Relaxed structures: Ag2TeI4

Films of Ag2TeI4 with (100) faces were cut to different thicknesses. Each has the bulk's composition, and bare surfaces. Indices refer to the conventional cell of the ordered crystal (I4/m). The in-plane lattice was held at the bulk's, and all atoms relaxed.

Ag2TeI4 (I4/m), relaxed in r2SCAN (VASP):
{"group": "I4/m", "cell": {"a": 8.201, "c": 7.759}, "sites": [["Ag", "4d", 0, 0.5, 0.25], ["I", "8h", 0.1815, 0.3173, 0], ["Te", "2a", 0, 0, 0]]}

The (100) surface of Ag2TeI4 (I4/m), 4.0 Å film, relaxed in r2SCAN (VASP):
7
Lattice="8.2021 0 0 0 7.7572 0 0 0 15.9988" pbc="T T F"
I 6.694 3.879 6.715
I 2.039 0 7.675
Ag 0 1.815 7.999
Te 4.101 3.879 7.999
Ag 0 5.942 7.999
I 6.163 0 8.324
I 1.508 3.879 9.284

The (100) surface of Ag2TeI4 (I4/m), 4.0 Å film, relaxed in PBEsol (VASP):
7
Lattice="8.0023 0 0 0 7.5709 0 0 0 15.9988" pbc="T T F"
I 6.557 3.785 6.696
I 2.037 0 7.75
Ag 0 1.773 7.999
Te 4.001 3.785 7.999
Ag 0 5.798 7.999
I 5.966 0 8.249
I 1.446 3.785 9.303

The (100) surface of Ag2TeI4 (I4/m), 8.0 Å film, relaxed in r2SCAN (VASP):
14
Lattice="8.2021 0 0 0 7.7572 0 0 0 19.9997" pbc="T T F"
I 1.517 0 6.179
I 6.658 3.879 6.571
Ag 0.357 1.957 7.671
Ag 0.357 5.8 7.671
Te 4.215 3.879 8.231
I 6.803 0 9.351
I 1.444 3.879 9.462
I 2.657 0 10.538
I 5.5 3.879 10.649
Te 8.088 0 11.768
Ag 3.744 1.922 12.329
Ag 3.744 5.835 12.329
I 5.645 0 13.428
I 2.584 3.879 13.821

The (100) surface of Ag2TeI4 (I4/m), 8.0 Å film, relaxed in PBEsol (VASP):
14
Lattice="8.0023 0 0 0 7.5709 0 0 0 19.9997" pbc="T T F"
I 1.555 0 6.332
I 6.47 3.785 6.601
Ag 0.253 1.905 7.722
Ag 0.253 5.666 7.722
Te 4.041 3.785 8.284
I 6.614 0 9.332
I 1.334 3.785 9.512
I 2.667 0 10.488
I 5.389 3.785 10.668
Te 7.962 0 11.716
Ag 3.748 1.88 12.277
Ag 3.748 5.691 12.277
I 5.534 0 13.399
I 2.447 3.785 13.667

The (100) surface of Ag2TeI4 (I4/m), 12.0 Å film, relaxed in r2SCAN (VASP):
21
Lattice="8.2021 0 0 0 7.7572 0 0 0 24.0005" pbc="T T F"
I 1.596 0 6.271
I 6.753 3.879 6.643
Ag 0.288 1.834 7.838
Ag 0.288 5.924 7.838
Te 4.29 3.879 8.178
I 6.729 0 9.401
I 1.504 3.879 9.497
I 2.577 0 10.45
I 5.597 3.879 10.618
Te 0 0 12
Ag 4.101 1.799 12
Ag 4.101 5.959 12
I 2.605 3.879 13.383
I 5.625 0 13.551
I 6.698 3.879 14.503
I 1.473 0 14.6
Te 3.912 3.879 15.823
Ag 7.914 1.834 16.162
Ag 7.914 5.924 16.162
I 1.449 3.879 17.358
I 6.606 0 17.73

The (100) surface of Ag2TeI4 (I4/m), 16.0 Å film, relaxed in r2SCAN (VASP):
28
Lattice="8.2021 0 0 0 7.7572 0 0 0 28.0013" pbc="T T F"
I 1.587 0 6.165
I 6.701 3.879 6.538
Ag 0.29 1.872 7.677
Ag 0.29 5.885 7.677
Te 4.253 3.879 8.145
I 6.781 0 9.326
I 1.472 3.879 9.373
I 2.637 0 10.419
I 5.559 3.879 10.579
Te 0.025 0 11.842
Ag 3.972 1.867 12.103
Ag 3.972 5.891 12.103
I 5.651 0 13.468
I 2.553 3.879 13.464
I 1.548 0 14.538
I 6.652 3.879 14.533
Ag 0.129 2.012 15.898
Ag 0.129 5.745 15.898
Te 4.076 3.879 16.159
I 6.744 0 17.422
I 1.465 3.879 17.582
I 2.629 0 18.628
I 5.523 3.879 18.676
Te 8.05 0 19.856
Ag 3.811 2.006 20.324
Ag 3.811 5.751 20.324
I 5.602 0 21.463
I 2.514 3.879 21.836

The (100) surface of Ag2TeI4 (I4/m), 16.0 Å film, relaxed in PBEsol (VASP):
28
Lattice="8.0023 0 0 0 7.5709 0 0 0 28.0013" pbc="T T F"
I 1.618 0 6.422
I 6.548 3.785 6.705
Ag 0.224 1.816 7.859
Ag 0.224 5.755 7.859
Te 4.12 3.785 8.322
I 6.562 0 9.431
I 1.386 3.785 9.539
I 2.606 0 10.479
I 5.472 3.785 10.737
Te 0.041 0 11.932
Ag 3.908 1.82 12.145
Ag 3.908 5.751 12.145
I 2.444 3.785 13.447
I 5.496 0 13.567
I 6.507 3.785 14.434
I 1.557 0 14.554
Ag 0.093 1.966 15.856
Ag 0.093 5.605 15.856
Te 3.96 3.785 16.069
I 6.532 0 17.264
I 1.395 3.785 17.522
I 2.615 0 18.462
I 5.441 3.785 18.57
Te 7.883 0 19.68
Ag 3.777 1.969 20.143
Ag 3.777 5.601 20.143
I 5.456 0 21.296
I 2.383 3.785 21.579
